Relaxed structures: Ag3Sn

Biaxial strain was applied to Ag3Sn in the (001) plane. Positive strain is tensile. The atoms and the rest of the lattice relaxed, so that the only stress is the imposed one.

Ag3Sn (Pmmn), -2.4% biaxial strain in the (001) plane, relaxed in PBEsol (VASP):
{"group": "Pmmn", "origin": 2, "cell": {"a": 4.654, "b": 5.778, "c": 5.319}, "sites": [["Ag", "2b", 0.25, 0.75, 0.6752], ["Ag", "4e", 0.25, 0.5012, 0.1586], ["Sn", "2a", 0.25, 0.25, 0.6599]]}

Ag3Sn (Pmmn), -1.2% biaxial strain in the (001) plane, relaxed in PBEsol (VASP):
{"group": "Pmmn", "origin": 2, "cell": {"a": 4.711, "b": 5.849, "c": 5.226}, "sites": [["Ag", "2b", 0.25, 0.75, 0.674], ["Ag", "4e", 0.25, 0.5012, 0.1609], ["Sn", "2a", 0.25, 0.25, 0.6643]]}

Ag3Sn (Pmmn), +1.2% biaxial strain in the (001) plane, relaxed in PBEsol (VASP):
{"group": "Pmmn", "origin": 2, "cell": {"a": 4.826, "b": 5.991, "c": 5.076}, "sites": [["Ag", "2b", 0.25, 0.75, 0.674], ["Ag", "4e", 0.25, 0.501, 0.1648], ["Sn", "2a", 0.25, 0.25, 0.6706]]}

Ag3Sn (Pmmn), +2.4% biaxial strain in the (001) plane, relaxed in PBEsol (VASP):
{"group": "Pmmn", "origin": 2, "cell": {"a": 4.883, "b": 6.062, "c": 5.009}, "sites": [["Ag", "2b", 0.25, 0.75, 0.6746], ["Ag", "4e", 0.25, 0.5009, 0.1666], ["Sn", "2a", 0.25, 0.25, 0.6728]]}

Ag3Sn (Pmmn), +2.4% biaxial strain in the (001) plane, other dimensions held, relaxed in PBEsol (VASP):
{"group": "Pmmn", "origin": 2, "cell": {"a": 4.883, "b": 6.062, "c": 5.146}, "sites": [["Ag", "2b", 0.25, 0.75, 0.675], ["Ag", "4e", 0.25, 0.5011, 0.1642], ["Sn", "2a", 0.25, 0.25, 0.6702]]}
